Relaxed structures: Cd2SnSe4

In Cd2SnSe4, a fraction x of the Se atoms was replaced by S. Every composition used one cell of 14 atoms with 8 of these sites, and the atoms and the lattice relaxed.

Cd2SnSe4 (Fmm2), relaxed in HSE06 (VASP):
{"group": "Fmm2", "cell": {"a": 8.692, "b": 8.694, "c": 11.263}, "sites": [["Cd", "8b", 0.25, 0.25, 0.25], ["Se", "8c", 0, 0.2472, 0.6126], ["Se", "8d", 0.2472, 0, 0.3874], ["Sn", "4a", 0, 0, 0]]}

Cd2SnSe4 (Fmm2), relaxed in PBEsol (VASP):
{"group": "Fmm2", "cell": {"a": 8.463, "b": 8.468, "c": 11.232}, "sites": [["Cd", "8b", 0.25, 0.25, 0.25], ["Se", "8c", 0, 0.2356, 0.6095], ["Se", "8d", 0.2354, 0, 0.3905], ["Sn", "4a", 0, 0, 0]]}

Cd2SnSe4 (Fmm2), relaxed in r2SCAN (VASP):
{"group": "Fmm2", "cell": {"a": 8.635, "b": 8.638, "c": 11.266}, "sites": [["Cd", "8b", 0.25, 0.25, 0.25], ["Se", "8c", 0, 0.2434, 0.6115], ["Se", "8d", 0.2433, 0, 0.3885], ["Sn", "4a", 0, 0, 0]]}

Cd2SnSe3S (Cm), relaxed in PBEsol (VASP):
{"group": "Cm", "cell": {"a": 8.468, "b": 8.355, "c": 6.935, "beta": 126.92}, "sites": [["Cd", "4b", 0.0026, 0.2465, 0.5034], ["S", "2a", 0.1361, 0, 0.7704], ["Se", "2a", 0.1315, 0.5, 0.7866], ["Se", "4b", 0.112, 0.2672, 0.2194], ["Sn", "2a", 0.0032, 0, 0.9973]]}

Cd4Sn2Se3S5 (Pm), relaxed in PBEsol (VASP):
{"group": "Pm", "cell": {"a": 6.793, "b": 8.398, "c": 6.85, "beta": 105.91}, "sites": [["Cd", "2c", 0.4951, 0.2514, 0.0025], ["Cd", "2c", 0.9988, 0.2533, 0.5013], ["S", "1b", 0.1317, 0.5, 0.3639], ["S", "2c", 0.1088, 0.2515, 0.8864], ["S", "2c", 0.6113, 0.2515, 0.3862], ["Se", "1a", 0.1607, 0, 0.3764], ["Se", "1a", 0.6152, 0, 0.8347], ["Se", "1b", 0.6652, 0.5, 0.8792], ["Sn", "1a", 0.9997, 0, 0.9941], ["Sn", "1b", 0.4996, 0.5, 0.4988]]}

Cd4Sn2Se3S5 (Pm), relaxed in r2SCAN (VASP):
{"group": "Pm", "cell": {"a": 6.858, "b": 8.547, "c": 6.908, "beta": 104.87}, "sites": [["Cd", "2c", 0.4945, 0.2512, 0.0033], ["Cd", "2c", 0.9985, 0.2537, 0.5011], ["S", "1b", 0.1377, 0.5, 0.3719], ["S", "2c", 0.1109, 0.2449, 0.8844], ["S", "2c", 0.6135, 0.2581, 0.3847], ["Se", "1a", 0.1509, 0, 0.3702], ["Se", "1a", 0.6219, 0, 0.8447], ["Se", "1b", 0.6552, 0.5, 0.8734], ["Sn", "1a", 0.9998, 0, 0.994], ["Sn", "1b", 0.4997, 0.5, 0.4988]]}

Cd4Sn2SeS7 (Pm), relaxed in PBEsol (VASP):
{"group": "Pm", "cell": {"a": 6.742, "b": 8.281, "c": 6.791, "beta": 105.23}, "sites": [["Cd", "2c", 0.4985, 0.2513, 0.9979], ["Cd", "2c", 0.9984, 0.2534, 0.5022], ["S", "1a", 0.6314, 0, 0.8608], ["S", "1b", 0.13, 0.5, 0.3565], ["S", "1b", 0.6385, 0.5, 0.8631], ["S", "2c", 0.1094, 0.2546, 0.888], ["S", "2c", 0.6111, 0.2488, 0.3847], ["Se", "1a", 0.168, 0, 0.3787], ["Sn", "1a", 0.0002, 0, 0.9977], ["Sn", "1b", 0.497, 0.5, 0.4976]]}

Cd4Sn2SeS7 (Pm), relaxed in r2SCAN (VASP):
{"group": "Pm", "cell": {"a": 6.801, "b": 8.43, "c": 6.846, "beta": 104.27}, "sites": [["Cd", "2c", 0.4991, 0.2511, 0.9981], ["Cd", "2c", 0.9977, 0.2537, 0.5023], ["S", "1a", 0.6371, 0, 0.8689], ["S", "1b", 0.1351, 0.5, 0.3645], ["S", "1b", 0.6304, 0.5, 0.858], ["S", "2c", 0.1117, 0.248, 0.8863], ["S", "2c", 0.6126, 0.2553, 0.3833], ["Se", "1a", 0.158, 0, 0.3733], ["Sn", "1a", 0.0004, 0, 0.9975], ["Sn", "1b", 0.4968, 0.5, 0.4977]]}

Cd2SnS4 (I-42m), relaxed in HSE06 (VASP):
{"group": "I-42m", "cell": {"a": 5.957, "c": 10.72}, "sites": [["Cd", "4d", 0, 0.5, 0.25], ["S", "8i", 0.2438, 0.2438, 0.3849], ["Sn", "2b", 0, 0, 0.5]]}

Cd2SnS4 (started in I-42m), relaxed in PBEsol (VASP):
{"group": "Fmm2", "cell": {"a": 8.216, "b": 8.22, "c": 10.684}, "sites": [["Cd", "8b", 0.25, 0.25, 0.25], ["S", "8c", 0, 0.2454, 0.6119], ["S", "8d", 0.2454, 0, 0.3881], ["Sn", "4a", 0, 0, 0]]}
